Crystal record: Pb6OSe5 (C2/m)

Pb6OSe5 was derived from Pb6OS5 (C2/m; itself made from PbS by substitution) by replacing S by Se.

Method
VASP relaxed the cell in PBE, with PBE PAW potentials (O, Se, Pb_d), a 520 eV cutoff, Gaussian smearing of 0.02 eV. That geometry also served for r2SCAN (VASP). A copy was also relaxed with the machine-learned potential SevenNet-0.

Computing times, on virtual CPUs of a shared server
Method | k-points | One run
PBE (VASP) | 6×4×6 | 3.9 min on 8 CPUs
r2SCAN (VASP) | 6×4×6 | 6.7 min on 4 CPUs
SevenNet-0 | n/a | under 1 s on 1 CPU
One run is the wall time to compute the 12-atom cell from scratch, at fixed geometry with those k-points, plus any analysis of its bands, orbitals and charges, which differs between methods.

A machine-learned potential finds that this structure, once disturbed, distorts and gains at least 29 meV per atom. Spin-orbit coupling is left out of the properties listed below, though the crystal holds Pb.

Structure
The crystal is monoclinic (C2/m). Its primitive cell in extended XYZ format, in Å:
12
Lattice="0 4.3316 0 -2.5172 0 7.0237 8.6394 -2.1658 6.9631" pbc="T T T"
O 0 2.166 0
Se 1.197 0 7.016
Se 4.925 2.166 6.971
Se -1.259 0 3.512
Se 2.32 2.166 3.405
Se 3.802 0 10.582
Pb 6.665 0 8.367
Pb 1.164 0 1.695
Pb 2.401 2.166 8.803
Pb 4.958 2.166 12.291
Pb -0.543 2.166 5.619
Pb 3.721 0 5.184

Properties
Property | PBE | SevenNet-0 | r2SCAN
Band gap (eV) | 0.39 | n/a | 0.67
Formation energy (eV/atom) | −0.584 | −0.583 | n/a
Volume per atom (Å³) | 28.23 | 28.65 | n/a
Bulk modulus (GPa) | n/a | 26 | n/a

In PBE the gap is direct; the valence edge is mainly Se p and Pb s; the conduction edge is mainly Pb p and Se s. Local-orbital LDA in the program SIESTA disagrees on the band gap, giving 0.07 eV.

Stability
At 0 K, SevenNet-0 finds it unstable, with imaginary vibration at the zone centre (down to 99i cm⁻¹).